Relaxed structures: CdCl2

Sheets with different numbers of (0001) layers were taken from layered CdCl2, stacked as in the bulk. Each sheet stands free in vacuum, and its atoms and in-plane lattice relaxed.

CdCl2 (R-3m), relaxed in rVV10 (Quantum ESPRESSO):
{"group": "R-3m", "cell": {"a": 3.891, "c": 17.158}, "sites": [["Cd", "3a", 0, 0, 0], ["Cl", "6c", 0, 0, 0.2483]]}

A sheet of CdCl2 (R-3m), 1 layer, relaxed in rVV10 (Quantum ESPRESSO):
3
Lattice="3.8697 0 0 -1.9348 3.3512 0 0 0 15.8968" pbc="T T F"
Cl 0 2.234 6.468
Cd 0 0 7.948
Cl 1.935 1.117 9.429

A sheet of CdCl2 (R-3m), 1 layer, relaxed in LDA (CP2K):
3
Lattice="3.7927 0 0 -1.8963 3.2845 0 0 0 15.8968" pbc="T T F"
Cl 0 2.19 6.513
Cd 0 0 7.948
Cl 1.896 1.095 9.384

A sheet of CdCl2 (R-3m), 2 layers, relaxed in rVV10 (Quantum ESPRESSO):
6
Lattice="3.8743 0 0 -1.9371 3.3552 0 0 0 21.6985" pbc="T T F"
Cl 0 2.237 6.457
Cd 0 0 7.936
Cl 1.937 1.118 9.409
Cl 0 0 12.29
Cd 1.937 1.118 13.763
Cl 0 2.237 15.241

A sheet of CdCl2 (R-3m), 2 layers, relaxed in LDA (CP2K):
6
Lattice="3.8007 0 0 -1.9004 3.2915 0 0 0 21.6985" pbc="T T F"
Cl 0 2.194 6.615
Cd 0 0 8.046
Cl 1.9 1.097 9.474
Cl 0 0 12.224
Cd 1.9 1.097 13.653
Cl 0 2.194 15.084

A sheet of CdCl2 (R-3m), 3 layers, relaxed in rVV10 (Quantum ESPRESSO):
9
Lattice="3.8763 0 0 -1.9382 3.357 0 0 0 27.5002" pbc="T T F"
Cl 0 2.238 6.442
Cd 0 0 7.92
Cl 1.938 1.119 9.392
Cl 0 0 12.278
Cd 1.938 1.119 13.75
Cl 0 2.238 15.223
Cl 1.938 1.119 18.108
Cd 0 2.238 19.581
Cl 0 0 21.058

A sheet of CdCl2 (R-3m), 3 layers, relaxed in LDA (CP2K):
9
Lattice="3.8035 0 0 -1.9018 3.2939 0 0 0 27.5002" pbc="T T F"
Cl 0 2.196 6.718
Cd 0 0 8.148
Cl 1.902 1.098 9.575
Cl 0 0 12.323
Cd 1.902 1.098 13.75
Cl 0 2.196 15.177
Cl 1.902 1.098 17.925
Cd 0 2.196 19.352
Cl 0 0 20.782
